Relaxed structures: CuGaSe2

In CuGaSe2, a fraction x of the Ga atoms was replaced by B. Every composition used one cell of 8 atoms with 2 of these sites, and the atoms and the lattice relaxed.

Cu2GaBSe4 (I-4), relaxed in r2SCAN (VASP):
{"group": "I-4", "cell": {"a": 5.437, "c": 10.453}, "sites": [["B", "2d", 0, 0.5, 0.75], ["Cu", "2a", 0, 0, 0], ["Cu", "2c", 0, 0.5, 0.25], ["Ga", "2b", 0, 0, 0.5], ["Se", "8g", 0.2202, 0.2728, 0.8635]]}
